Relaxed structures: Pd3ZnO6

A uniaxial stress strained Pd3ZnO6 along [010]. Positive strain is tensile. Indices refer to the conventional cell of the ordered crystal (Cmmm). The atoms and the rest of the lattice relaxed, so that the only stress is the imposed one.

Pd3ZnO6 (Cmmm), relaxed in HSE06 (VASP):
{"group": "Cmmm", "cell": {"a": 7.094, "b": 9.885, "c": 3.089}, "sites": [["O", "4j", 0, 0.1532, 0.5], ["O", "8p", 0.2077, 0.3716, 0], ["Pd", "2b", 0, 0.5, 0], ["Pd", "4f", 0.25, 0.25, 0.5], ["Zn", "2a", 0, 0, 0]]}

Pd3ZnO6 (Cmmm), relaxed in PBEsol (VASP):
{"group": "Cmmm", "cell": {"a": 7.079, "b": 9.861, "c": 3.112}, "sites": [["O", "4j", 0, 0.1501, 0.5], ["O", "8p", 0.2093, 0.3734, 0], ["Pd", "2b", 0, 0.5, 0], ["Pd", "4f", 0.25, 0.25, 0.5], ["Zn", "2a", 0, 0, 0]]}

Pd3ZnO6 (Cmmm), -0.5% uniaxial strain along [010], relaxed in HSE06 (VASP):
{"group": "Cmmm", "cell": {"a": 7.106, "b": 9.836, "c": 3.094}, "sites": [["O", "4j", 0, 0.1532, 0.5], ["O", "8p", 0.2079, 0.3717, 0], ["Pd", "2b", 0, 0.5, 0], ["Pd", "4f", 0.25, 0.25, 0.5], ["Zn", "2a", 0, 0, 0]]}

Pd3ZnO6 (Cmmm), -0.5% uniaxial strain along [010], relaxed in PBEsol (VASP):
{"group": "Cmmm", "cell": {"a": 7.09, "b": 9.811, "c": 3.117}, "sites": [["O", "4j", 0, 0.1502, 0.5], ["O", "8p", 0.2095, 0.3734, 0], ["Pd", "2b", 0, 0.5, 0], ["Pd", "4f", 0.25, 0.25, 0.5], ["Zn", "2a", 0, 0, 0]]}

Pd3ZnO6 (Cmmm), -0.5% uniaxial strain along [010], relaxed in r2SCAN (VASP):
{"group": "Cmmm", "cell": {"a": 7.133, "b": 9.867, "c": 3.122}, "sites": [["O", "4j", 0, 0.15, 0.5], ["O", "8p", 0.2088, 0.3732, 0], ["Pd", "2b", 0, 0.5, 0], ["Pd", "4f", 0.25, 0.25, 0.5], ["Zn", "2a", 0, 0, 0]]}

Pd3ZnO6 (Cmmm), -1% uniaxial strain along [010], relaxed in HSE06 (VASP):
{"group": "Cmmm", "cell": {"a": 7.117, "b": 9.786, "c": 3.099}, "sites": [["O", "4j", 0, 0.1533, 0.5], ["O", "8p", 0.2081, 0.3718, 0], ["Pd", "2b", 0, 0.5, 0], ["Pd", "4f", 0.25, 0.25, 0.5], ["Zn", "2a", 0, 0, 0]]}

Pd3ZnO6 (Cmmm), -1% uniaxial strain along [010], relaxed in PBEsol (VASP):
{"group": "Cmmm", "cell": {"a": 7.101, "b": 9.762, "c": 3.123}, "sites": [["O", "4j", 0, 0.1502, 0.5], ["O", "8p", 0.2098, 0.3735, 0], ["Pd", "2b", 0, 0.5, 0], ["Pd", "4f", 0.25, 0.25, 0.5], ["Zn", "2a", 0, 0, 0]]}

Pd3ZnO6 (Cmmm), -1% uniaxial strain along [010], relaxed in r2SCAN (VASP):
{"group": "Cmmm", "cell": {"a": 7.144, "b": 9.818, "c": 3.128}, "sites": [["O", "4j", 0, 0.1501, 0.5], ["O", "8p", 0.2091, 0.3733, 0], ["Pd", "2b", 0, 0.5, 0], ["Pd", "4f", 0.25, 0.25, 0.5], ["Zn", "2a", 0, 0, 0]]}

Pd3ZnO6 (Cmmm), -1.5% uniaxial strain along [010], relaxed in HSE06 (VASP):
{"group": "Cmmm", "cell": {"a": 7.128, "b": 9.737, "c": 3.104}, "sites": [["O", "4j", 0, 0.1534, 0.5], ["O", "8p", 0.2084, 0.3719, 0], ["Pd", "2b", 0, 0.5, 0], ["Pd", "4f", 0.25, 0.25, 0.5], ["Zn", "2a", 0, 0, 0]]}

Pd3ZnO6 (Cmmm), -1.5% uniaxial strain along [010], relaxed in PBEsol (VASP):
{"group": "Cmmm", "cell": {"a": 7.112, "b": 9.713, "c": 3.129}, "sites": [["O", "4j", 0, 0.1503, 0.5], ["O", "8p", 0.21, 0.3735, 0], ["Pd", "2b", 0, 0.5, 0], ["Pd", "4f", 0.25, 0.25, 0.5], ["Zn", "2a", 0, 0, 0]]}

Pd3ZnO6 (Cmmm), -1.5% uniaxial strain along [010], relaxed in r2SCAN (VASP):
{"group": "Cmmm", "cell": {"a": 7.156, "b": 9.768, "c": 3.133}, "sites": [["O", "4j", 0, 0.1502, 0.5], ["O", "8p", 0.2093, 0.3733, 0], ["Pd", "2b", 0, 0.5, 0], ["Pd", "4f", 0.25, 0.25, 0.5], ["Zn", "2a", 0, 0, 0]]}

Pd3ZnO6 (Cmmm), -1.5% uniaxial strain along [010], other dimensions held, relaxed in HSE06 (VASP):
{"group": "Cmmm", "cell": {"a": 7.093, "b": 9.737, "c": 3.089}, "sites": [["O", "4j", 0, 0.1533, 0.5], ["O", "8p", 0.2088, 0.3722, 0], ["Pd", "2b", 0, 0.5, 0], ["Pd", "4f", 0.25, 0.25, 0.5], ["Zn", "2a", 0, 0, 0]]}

Pd3ZnO6 (Cmmm), -1.5% uniaxial strain along [010], other dimensions held, relaxed in PBEsol (VASP):
{"group": "Cmmm", "cell": {"a": 7.079, "b": 9.713, "c": 3.112}, "sites": [["O", "4j", 0, 0.1503, 0.5], ["O", "8p", 0.2104, 0.3738, 0], ["Pd", "2b", 0, 0.5, 0], ["Pd", "4f", 0.25, 0.25, 0.5], ["Zn", "2a", 0, 0, 0]]}

Pd3ZnO6 (Cmmm), -1.5% uniaxial strain along [010], other dimensions held, relaxed in r2SCAN (VASP):
{"group": "Cmmm", "cell": {"a": 7.122, "b": 9.768, "c": 3.116}, "sites": [["O", "4j", 0, 0.1502, 0.5], ["O", "8p", 0.2097, 0.3736, 0], ["Pd", "2b", 0, 0.5, 0], ["Pd", "4f", 0.25, 0.25, 0.5], ["Zn", "2a", 0, 0, 0]]}
